Relaxed structures: IrAu5

In IrAu5, a fraction x of the Ir atoms was replaced by Ag. Every composition used one cell of 12 atoms with 2 of these sites, and the atoms and the lattice relaxed.

IrAu5 (P-1), spin-polarized, relaxed in PBEsol (doubtful: the k-mesh, or the interpolation on it, may be too coarse):
{"group": "P-1", "cell": {"a": 2.801, "b": 5.826, "c": 6.39, "alpha": 103.38, "beta": 102.61, "gamma": 90.0}, "sites": [["Au", "1f", 0.5, 0, 0.5], ["Au", "2i", 0.1618, 0.3363, 0.8241], ["Au", "2i", 0.1661, 0.8275, 0.8326], ["Ir", "1h", 0.5, 0.5, 0.5]]}

IrAu5 (P-1), spin-polarized, relaxed in r2SCAN (doubtful):
{"group": "P-1", "cell": {"a": 2.807, "b": 5.911, "c": 6.459, "alpha": 103.42, "beta": 102.43, "gamma": 90.03}, "sites": [["Au", "1f", 0.5, 0, 0.5], ["Au", "2i", 0.1606, 0.3368, 0.8227], ["Au", "2i", 0.1663, 0.827, 0.8331], ["Ir", "1h", 0.5, 0.5, 0.5]]}

IrAu5 (P-1), spin-polarized, relaxed in HSE06 (doubtful):
{"group": "P-1", "cell": {"a": 2.818, "b": 5.885, "c": 6.46, "alpha": 76.81, "beta": 77.44, "gamma": 89.92}, "sites": [["Au", "1g", 0, 0.5, 0.5], ["Au", "2i", 0.3339, 0.6728, 0.8322], ["Au", "2i", 0.3387, 0.1637, 0.8235], ["Ir", "1b", 0, 0, 0.5]]}

AgIrAu10 (P-1), relaxed in r2SCAN:
{"group": "P-1", "cell": {"a": 5.855, "b": 6.379, "c": 6.498, "alpha": 72.18, "beta": 64.16, "gamma": 76.24}, "sites": [["Ag", "1b", 0, 0, 0.5], ["Au", "2i", 0.0875, 0.3302, 0.6646], ["Au", "2i", 0.1694, 0.6677, 0.8326], ["Au", "2i", 0.2559, 0.9993, 0.9898], ["Au", "2i", 0.3303, 0.3321, 0.175], ["Au", "2i", 0.4149, 0.6754, 0.3359], ["Ir", "1f", 0.5, 0, 0.5]]}

AgIrAu10 (P-1), relaxed in HSE06:
{"group": "P-1", "cell": {"a": 5.85, "b": 6.389, "c": 6.493, "alpha": 72.25, "beta": 64.21, "gamma": 76.32}, "sites": [["Ag", "1b", 0, 0, 0.5], ["Au", "2i", 0.0878, 0.3305, 0.6646], ["Au", "2i", 0.1697, 0.6678, 0.8326], ["Au", "2i", 0.2559, 0.9995, 0.9895], ["Au", "2i", 0.3312, 0.3316, 0.1746], ["Au", "2i", 0.4153, 0.6747, 0.3359], ["Ir", "1f", 0.5, 0, 0.5]]}

AgAu5 (P-1), relaxed in PBEsol (doubtful: the k-mesh, or the interpolation on it, may be too coarse):
{"group": "P-1", "cell": {"a": 2.902, "b": 5.733, "c": 6.44, "alpha": 102.88, "beta": 103.0, "gamma": 90.25}, "sites": [["Ag", "1h", 0.5, 0.5, 0.5], ["Au", "1f", 0.5, 0, 0.5], ["Au", "2i", 0.1657, 0.8323, 0.8308], ["Au", "2i", 0.1666, 0.3339, 0.8337]]}

AgAu5 (P-1), relaxed in r2SCAN (doubtful: the k-mesh, or the interpolation on it, may be too coarse):
{"group": "P-1", "cell": {"a": 2.95, "b": 5.803, "c": 6.465, "alpha": 76.9, "beta": 76.92, "gamma": 89.92}, "sites": [["Ag", "1e", 0.5, 0.5, 0], ["Au", "1d", 0.5, 0, 0], ["Au", "2i", 0.1647, 0.8323, 0.6699], ["Au", "2i", 0.1673, 0.3339, 0.6658]]}

AgAu5 (P-1), relaxed in HSE06 (doubtful: the k-mesh, or the interpolation on it, may be too coarse):
{"group": "P-1", "cell": {"a": 2.953, "b": 5.819, "c": 6.469, "alpha": 76.93, "beta": 76.89, "gamma": 89.89}, "sites": [["Ag", "1e", 0.5, 0.5, 0], ["Au", "1d", 0.5, 0, 0], ["Au", "2i", 0.165, 0.8329, 0.6693], ["Au", "2i", 0.1677, 0.3336, 0.665]]}
